Relaxed structures: Mg2Zn3Se4Te

In Mg2Zn3Se4Te, every Mg atom was replaced by Be, Cd or Pb. Each began in the structure of Mg2Zn3Se4Te, and the atoms and the lattice relaxed within its symmetry.

Cd2Zn3Se4Te (R3m), relaxed in PBEsol:
{"group": "R3m", "cell": {"a": 4.147, "c": 51.614}, "sites": [["Cd", "3a", 0, 0, 0.3948], ["Cd", "3a", 0, 0, 0.8073], ["Se", "3a", 0, 0, 0.0418], ["Se", "3a", 0, 0, 0.2525], ["Se", "3a", 0, 0, 0.6473], ["Se", "3a", 0, 0, 0.8577], ["Te", "3a", 0, 0, 0.4486], ["Zn", "3a", 0, 0, 0.2052], ["Zn", "3a", 0, 0, 0.6], ["Zn", "3a", 0, 0, 0.9947]]}

Pb2Zn3Se4Te (R3m), unstable to distortion according to a learned potential, relaxed in PBEsol:
{"group": "R3m", "cell": {"a": 4.078, "c": 58.672}, "sites": [["Pb", "3a", 0, 0, 0.1875], ["Pb", "3a", 0, 0, 0.6089], ["Se", "3a", 0, 0, 0.1329], ["Se", "3a", 0, 0, 0.3565], ["Se", "3a", 0, 0, 0.7445], ["Se", "3a", 0, 0, 0.969], ["Te", "3a", 0, 0, 0.5523], ["Zn", "3a", 0, 0, 0.0118], ["Zn", "3a", 0, 0, 0.3994], ["Zn", "3a", 0, 0, 0.7873]]}

Cd2Zn3Se4Te (R3m), held on the lattice of Mg2Zn3Se4Te, relaxed in r2SCAN:
{"group": "R3m", "cell": {"a": 4.14, "c": 51.318}, "sites": [["Cd", "3a", 0, 0, 0.3947], ["Cd", "3a", 0, 0, 0.8075], ["Se", "3a", 0, 0, 0.0416], ["Se", "3a", 0, 0, 0.2527], ["Se", "3a", 0, 0, 0.6473], ["Se", "3a", 0, 0, 0.8581], ["Te", "3a", 0, 0, 0.4485], ["Zn", "3a", 0, 0, 0.2053], ["Zn", "3a", 0, 0, 0.6], ["Zn", "3a", 0, 0, 0.9944]]}

Cd2Zn3Se4Te (R3m), held on the lattice of Mg2Zn3Se4Te, relaxed in PBEsol:
{"group": "R3m", "cell": {"a": 4.113, "c": 51.2}, "sites": [["Cd", "3a", 0, 0, 0.1925], ["Cd", "3a", 0, 0, 0.6052], ["Se", "3a", 0, 0, 0.1421], ["Se", "3a", 0, 0, 0.3527], ["Se", "3a", 0, 0, 0.7474], ["Se", "3a", 0, 0, 0.9583], ["Te", "3a", 0, 0, 0.5515], ["Zn", "3a", 0, 0, 0.0055], ["Zn", "3a", 0, 0, 0.4], ["Zn", "3a", 0, 0, 0.7948]]}
